Relaxed structures: PbCdSe2

In PbCdSe2, every Cd atom was replaced by Mg or Sn. Each began in the structure of PbCdSe2, and the atoms and the lattice relaxed within its symmetry.

PbMgSe2 (R-3m), held on the lattice of PbCdSe2, relaxed in PBE (GPAW):
{"group": "R-3m", "cell": {"a": 4.224, "c": 20.634}, "sites": [["Mg", "3a", 0, 0, 0], ["Pb", "3b", 0, 0, 0.5], ["Se", "6c", 0, 0, 0.2613]]}
